Relaxed structures: Ta4NbC5

One point defect at a time was put into Ta4NbC5: B interstitial; H interstitial. The perfect cell has 30 atoms. Its lattice was held, and the atoms relaxed.

A neutral H interstitial in Ta4NbC5 (C2/m), 30-atom cell, relaxed in PBEsol (GPAW):
31
Lattice="-5.2133 -4.7097 0.0002 -5.2133 4.7097 0.0002 3.7918 0 -6.7" pbc="T T T"
C -1.437 -4.659 -6.689
Ta -2.877 0.051 -6.062
Ta -2.877 -3.086 -6.01
Ta -2.877 3.188 -6.01
C -4.293 -1.513 -5.389
C 0.915 0.051 -5.384
C -4.293 1.614 -5.389
Ta -0.472 -1.526 -4.702
Ta -5.702 0.051 -4.693
Ta -0.472 1.627 -4.702
C -1.905 0.051 -4.066
C -1.903 -3.096 -4.04
C -1.903 3.198 -4.04
Nb -3.338 -4.659 -3.353
Nb -3.421 -1.644 -3.37
Nb -3.421 1.745 -3.37
H -2.495 0.051 -3.067
C -4.79 -3.103 -2.672
C -4.768 0.051 -2.69
C -4.79 3.204 -2.672
Ta -6.215 -1.523 -2.026
Ta -0.869 0.051 -1.955
Ta -6.215 1.624 -2.026
C -2.388 -1.509 -1.348
C -7.611 0.051 -1.343
C -2.388 1.611 -1.348
Ta -3.813 -3.077 -0.681
Ta -3.82 0.051 -0.703
Ta -3.813 3.178 -0.681
C -5.242 -1.519 -0.007
C -5.242 1.62 -0.007
